Computed properties of KZnSH (R-3m)

KZnSH was modelled from NaZnSeH (R-3m) by replacing Se by S, then replacing Na by K.

Our DFT code relaxed the cell in r2SCAN, with our DFT code's soft PAW datasets, plane waves to 500 eV, Gaussian smearing of 0.02 eV. A copy was also relaxed with the hybrid HSE06 (VASP) and PBEsol (our DFT code).

Computing times, on virtual CPUs of a shared AMD EPYC server
Method | k-points | One run
r2SCAN (our DFT code) | 7×7×7 | 43 s on 1 CPU
PBEsol (our DFT code) | 7×7×7 | 27 s on 1 CPU
MS0 (VASP) | 7×7×7 | not given
r2SCAN+D3(BJ)-ATM+SOC (our DFT code) | 7×7×7 | 62 s on 1 CPU
HSE06 (VASP) | 4×4×4 | not given
One run is the wall time to compute the 8-atom cell from scratch, at fixed geometry with those k-points, plus any analysis of its bands, orbitals and charges, which differs between methods. Semilocal runs correct the energies, forces and stresses of HSE06 (VASP) for a coarse k-mesh, and a single run's time leaves them out.

The formation energy's elemental references include the S8 molecule. The HSE06 k-mesh is coarse, which can put its gap about 0.05 eV off.

data_KZnSH
_symmetry_space_group_name_H-M 'R-3m'
_symmetry_Int_Tables_number 166
_cell_length_a 3.906
_cell_length_b 3.906
_cell_length_c 35.506
_cell_angle_alpha 90
_cell_angle_beta 90
_cell_angle_gamma 120
loop_
_atom_site_label
_atom_site_fract_x
_atom_site_fract_y
_atom_site_fract_z
H1 0 0 0.2019
K1 0 0 0
K2 0 0 0.5
Zn1 0 0 0.2472
S1 0 0 0.3961

Zn has 1 H at 1.61 and 3 S at 2.40 Å.

At 0 K, r2SCAN finds no imaginary vibration at the zone centre.

Band gap (eV): r2SCAN gives 3.02, HSE06 gives 3.64, PBEsol gives 2.39
Formation energy (eV/atom): r2SCAN gives −0.807, HSE06 gives −0.733, PBEsol gives −0.680
Volume per atom (Å³): r2SCAN gives 19.55, HSE06 gives 19.95, PBEsol gives 19.06
Mean static permittivity: r2SCAN gives 7.5, PBEsol gives 8.0
Bulk modulus (GPa): PBEsol gives 39
Harmonic-mean electron mass (m_e): r2SCAN gives 0.271, HSE06 gives 0.267, PBEsol gives 0.244

In r2SCAN the gap is direct; the valence edge is mainly S p and H s; the conduction edge is mainly Zn s, K s and S s. The hybrid ωB97X in the program VASP has no result, as its cell changes shape by over a third as it relaxes.